Relaxed structures: CrTaS4

A uniaxial stress strained CrTaS4 along [010]. Positive strain is tensile. Indices refer to the conventional cell of the ordered crystal (Cmmm). On the tetragonal axes of the simpler crystal in which Cr and Ta aren't told apart, [010] is of the type <110>. The atoms and the rest of the lattice relaxed, so that the only stress is the imposed one.

CrTaS4 (Cmmm), -1.5% uniaxial strain along [010], spin-polarized, relaxed in PBEsol (VASP):
{"group": "Cmmm", "cell": {"a": 7.99, "b": 8.035, "c": 3.408}, "sites": [["Cr", "2c", 0, 0.5, 0.5], ["S", "4g", 0.1934, 0.5, 0], ["S", "4j", 0, 0.2097, 0.5], ["Ta", "2a", 0, 0, 0]]}

CrTaS4 (Cmmm), -0.75% uniaxial strain along [010], spin-polarized, relaxed in PBEsol (VASP):
{"group": "Cmmm", "cell": {"a": 7.994, "b": 8.096, "c": 3.396}, "sites": [["Cr", "2c", 0, 0.5, 0.5], ["S", "4g", 0.1935, 0.5, 0], ["S", "4j", 0, 0.2096, 0.5], ["Ta", "2a", 0, 0, 0]]}

CrTaS4 (Cmmm), +0.75% uniaxial strain along [010], spin-polarized, relaxed in PBEsol (VASP):
{"group": "Cmmm", "cell": {"a": 8.002, "b": 8.219, "c": 3.378}, "sites": [["Cr", "2c", 0, 0.5, 0.5], ["S", "4g", 0.1936, 0.5, 0], ["S", "4j", 0, 0.2089, 0.5], ["Ta", "2a", 0, 0, 0]]}

CrTaS4 (Cmmm), +1.5% uniaxial strain along [010], spin-polarized, relaxed in PBEsol (VASP):
{"group": "Cmmm", "cell": {"a": 8.005, "b": 8.28, "c": 3.369}, "sites": [["Cr", "2c", 0, 0.5, 0.5], ["S", "4g", 0.1937, 0.5, 0], ["S", "4j", 0, 0.2084, 0.5], ["Ta", "2a", 0, 0, 0]]}

CrTaS4 (Cmmm), +1.5% uniaxial strain along [010], other dimensions held, spin-polarized, relaxed in PBEsol (VASP):
{"group": "Cmmm", "cell": {"a": 7.998, "b": 8.28, "c": 3.386}, "sites": [["Cr", "2c", 0, 0.5, 0.5], ["S", "4g", 0.1934, 0.5, 0], ["S", "4j", 0, 0.2079, 0.5], ["Ta", "2a", 0, 0, 0]]}
